Relaxed structures: La5PdCu2

In La5PdCu2, one Pd atom in 4 was replaced by Zn or Au. All runs used one cell of 32 atoms, in which the atoms and the lattice relaxed.

La5PdCu2 (Fmmm), relaxed in PBEsol:
{"group": "Fmmm", "cell": {"a": 10.272, "b": 10.301, "c": 15.707}, "sites": [["Cu", "8g", 0.1181, 0, 0], ["Cu", "8h", 0, 0.1178, 0.5], ["La", "8e", 0.25, 0.25, 0], ["La", "16m", 0, 0.1674, 0.1506], ["La", "16n", 0.1678, 0, 0.3494], ["Pd", "8f", 0.25, 0.25, 0.25]]}

La5PdCu2 (Fmmm), relaxed in HSE06:
{"group": "Fmmm", "cell": {"a": 10.442, "b": 10.457, "c": 16.608}, "sites": [["Cu", "8g", 0.1176, 0, 0.5], ["Cu", "8h", 0, 0.1175, 0], ["La", "8e", 0.25, 0.25, 0], ["La", "16m", 0, 0.1691, 0.3491], ["La", "16n", 0.1688, 0, 0.1506], ["Pd", "8f", 0.25, 0.25, 0.25]]}

La5PdCu2 (Fmmm), relaxed in HISS:
{"group": "Fmmm", "cell": {"a": 10.488, "b": 10.512, "c": 16.725}, "sites": [["Cu", "8g", 0.117, 0, 0.5], ["Cu", "8h", 0, 0.1169, 0], ["La", "8e", 0.25, 0.25, 0], ["La", "16m", 0, 0.169, 0.3493], ["La", "16n", 0.1687, 0, 0.1505], ["Pd", "8f", 0.25, 0.25, 0.25]]}

Zn substituting for Pd in La5PdCu2 (Fmmm), 1 in 4, relaxed in PBEsol:
{"group": "C222", "cell": {"a": 10.303, "b": 15.707, "c": 10.326}, "sites": [["Cu", "4k", 0.25, 0.25, 0.6305], ["Cu", "4k", 0.25, 0.25, 0.8667], ["Cu", "8l", 0.1318, 0.2502, 0.2504], ["La", "4g", 0, 0.2459, 0], ["La", "4h", 0, 0.2547, 0.5], ["La", "8l", 0.0827, 0.4002, 0.7454], ["La", "8l", 0.0841, 0.0998, 0.7475], ["La", "8l", 0.2453, 0.1, 0.0827], ["La", "8l", 0.2472, 0.0989, 0.4156], ["Pd", "2a", 0, 0, 0], ["Pd", "2c", 0, 0.5, 0.5], ["Pd", "2d", 0, 0, 0.5], ["Zn", "2b", 0, 0.5, 0]]}

Zn substituting for Pd in La5PdCu2 (Fmmm), 1 in 4, relaxed in HSE06:
{"group": "C222", "cell": {"a": 10.452, "b": 16.665, "c": 10.488}, "sites": [["Cu", "4k", 0.25, 0.25, 0.631], ["Cu", "4k", 0.25, 0.25, 0.8657], ["Cu", "8l", 0.1324, 0.2496, 0.251], ["La", "4g", 0, 0.2456, 0], ["La", "4h", 0, 0.2516, 0.5], ["La", "8l", 0.0796, 0.3982, 0.7456], ["La", "8l", 0.0824, 0.0981, 0.748], ["La", "8l", 0.246, 0.1011, 0.0805], ["La", "8l", 0.249, 0.098, 0.4182], ["Pd", "2a", 0, 0, 0], ["Pd", "2c", 0, 0.5, 0.5], ["Pd", "2d", 0, 0, 0.5], ["Zn", "2b", 0, 0.5, 0]]}

Au substituting for Pd in La5PdCu2 (Fmmm), 1 in 4, relaxed in PBEsol:
{"group": "C222", "cell": {"a": 10.329, "b": 15.7, "c": 10.311}, "sites": [["Au", "2b", 0, 0.5, 0], ["Cu", "4k", 0.25, 0.25, 0.6302], ["Cu", "4k", 0.25, 0.25, 0.8668], ["Cu", "8l", 0.1319, 0.2511, 0.2502], ["La", "4g", 0, 0.2551, 0], ["La", "4h", 0, 0.2512, 0.5], ["La", "8l", 0.0828, 0.1005, 0.749], ["La", "8l", 0.0842, 0.4006, 0.745], ["La", "8l", 0.2438, 0.1006, 0.0827], ["La", "8l", 0.2475, 0.0992, 0.4162], ["Pd", "2a", 0, 0, 0], ["Pd", "2c", 0, 0.5, 0.5], ["Pd", "2d", 0, 0, 0.5]]}

Au substituting for Pd in La5PdCu2 (Fmmm), 1 in 4, relaxed in HSE06:
{"group": "C222", "cell": {"a": 10.458, "b": 16.649, "c": 10.479}, "sites": [["Au", "2b", 0, 0.5, 0], ["Cu", "4k", 0.25, 0.25, 0.6316], ["Cu", "4k", 0.25, 0.25, 0.8667], ["Cu", "8l", 0.1323, 0.2501, 0.2507], ["La", "4g", 0, 0.2487, 0], ["La", "4h", 0, 0.2511, 0.5], ["La", "8l", 0.0809, 0.3993, 0.7471], ["La", "8l", 0.0824, 0.0991, 0.7488], ["La", "8l", 0.2466, 0.1007, 0.0818], ["La", "8l", 0.2491, 0.0982, 0.419], ["Pd", "2a", 0, 0, 0], ["Pd", "2c", 0, 0.5, 0.5], ["Pd", "2d", 0, 0, 0.5]]}

Au substituting for Pd in La5PdCu2 (Fmmm), 1 in 4, relaxed in HISS:
{"group": "C222", "cell": {"a": 10.492, "b": 16.765, "c": 10.539}, "sites": [["Au", "2b", 0, 0.5, 0], ["Cu", "4k", 0.25, 0.25, 0.6323], ["Cu", "4k", 0.25, 0.25, 0.8661], ["Cu", "8l", 0.1327, 0.2499, 0.2505], ["La", "4g", 0, 0.2474, 0], ["La", "4h", 0, 0.2499, 0.5], ["La", "8l", 0.0808, 0.3986, 0.7473], ["La", "8l", 0.0824, 0.0986, 0.749], ["La", "8l", 0.2479, 0.1006, 0.0815], ["La", "8l", 0.2498, 0.0984, 0.4187], ["Pd", "2a", 0, 0, 0], ["Pd", "2c", 0, 0.5, 0.5], ["Pd", "2d", 0, 0, 0.5]]}
